Relaxed structures: ZnO

One point defect at a time was put into ZnO: O vacancy; Zn vacancy; F interstitial. The perfect cell has 32 atoms. Its lattice was held, and the atoms relaxed.

A neutral F interstitial in ZnO (F-43m), 32-atom cell, relaxed in PBE (VASP):
{"group": "I-43m", "cell": {"a": 9.257}, "sites": [["F", "2a", 0, 0, 0], ["O", "8c", 0.2496, 0.2496, 0.2496], ["O", "12d", 0, 0.25, 0.5], ["O", "12e", 0, 0, 0.2662], ["Zn", "8c", 0.1255, 0.1255, 0.1255], ["Zn", "24g", 0.1221, 0.3739, 0.3739]]}
